Cubic Tb5Gd3Ni2Ag2 from first principles

The starting structure is that of Tb4PtCd (F-43m), with the Tb on one of its sites replaced by Gd, Cd replaced by Ag, and Pt replaced by Ni.

Method
VASP relaxed the atoms and the lattice in PBE+U, with PBE PAW potentials (Ni_pv, Ag, Gd, Tb_3), a 520 eV cutoff, Gaussian smearing of 0.1 eV, U = 6 eV on Gd f and 4×4×4 k-points along the computed cell's own vectors. The spins are collinear and spin–orbit coupling is left out, so no moment has an orbital part. An atom's moment is the part within a sphere round it, so the atoms' moments needn't add up to the cell's. In a test, a search of spin orders like the one below ended with antiparallel spins for three in four known antiferromagnets, and with parallel ones for seven in eight ferromagnets.

Computing times, on virtual CPUs of a shared server
Method | k-points | Work | Runs | Total CPU time
PBE+U (VASP) | 4×4×4 | 1 cell of 24 atoms, relaxed | 6 | 68 h
A total includes any relaxation, mostly from another method's geometry, and further runs for band edges, spin states, other properties or references, whose cells and meshes can differ.

The 4f electrons of Tb are frozen in the core, as in Tb³⁺, so no computed moment includes theirs. By Hund's rules the free ion has 9 μB, from spin and orbit together, and a crystal's field can lower that. The PBE+U formation energy is against the pure elements, each relaxed by the same method, and has no fitted corrections. In a test on known compounds, such values lay typically 0.05 eV per atom from measured enthalpies, and over 0.18 in one case of ten. It doesn't show whether the crystal is stable against other compounds.

Structure
The crystal is cubic (F-43m). Its 24-atom cell in JSON:
{"lattice_angstrom": [[0.0, 6.7247, 6.7247], [6.7247, 0.0, 6.7247], [6.7247, 6.7247, 0.0]], "species": ["Ni", "Ni", "Ni", "Ni", "Ag", "Ag", "Ag", "Ag", "Gd", "Gd", "Gd", "Gd", "Gd", "Gd", "Tb", "Tb", "Tb", "Tb", "Tb", "Tb", "Tb", "Tb", "Tb", "Tb"], "fractional": [[0.8184, 0.3939, 0.3939], [0.3939, 0.8184, 0.3939], [0.3939, 0.3939, 0.8184], [0.3939, 0.3939, 0.3939], [0.5043, 0.8319, 0.8319], [0.8319, 0.5043, 0.8319], [0.8319, 0.8319, 0.5043], [0.8319, 0.8319, 0.8319], [0.0593, 0.4407, 0.4407], [0.4407, 0.0593, 0.0593], [0.0593, 0.4407, 0.0593], [0.4407, 0.0593, 0.4407], [0.0593, 0.0593, 0.4407], [0.4407, 0.4407, 0.0593], [0.2, 0.6, 0.6], [0.6, 0.2, 0.6], [0.6, 0.6, 0.2], [0.6, 0.6, 0.6], [0.1856, 0.8144, 0.8144], [0.8144, 0.1856, 0.1856], [0.1856, 0.8144, 0.1856], [0.8144, 0.1856, 0.8144], [0.1856, 0.1856, 0.8144], [0.8144, 0.8144, 0.1856]]}

Spin moments in μB, without the 4f electrons of Tb, in the same order of atoms:
PBE+U: −0.03 0.03 −0.03 0.03 0.00 0.00 0.00 0.00 6.98 6.98 7.00 −7.00 −6.98 −6.98 −0.01 0.01 −0.01 0.01 −0.04 −0.04 −0.07 0.07 0.04 0.04

Results
Net spin moment of the 24-atom cell, without the 4f electrons of Tb: PBE+U gives 0.00 μB
Formation energy: PBE+U gives −0.261 eV/atom
Volume: PBE+U gives 25.34 Å³ per atom

In PBE+U the state given has antiparallel spins that cancel, and no gap or one of under 0.1 eV. Its spins started with sizes of 7 μB on Gd. The crystal was first relaxed from a start with the spin of Gd opposed to those of the 3d metals, and two other patterns of signs were then tried at that geometry. The lower lay 2 meV per atom of Gd below the first state, so it was relaxed in its turn and is the one given. The first had parallel spins, with a net moment of 44.50 μB for this cell. So small a difference leaves the true order open. The relaxation kept the symmetry of the atoms and their starting spins. Any distortions of under 0.02 Å were then averaged out.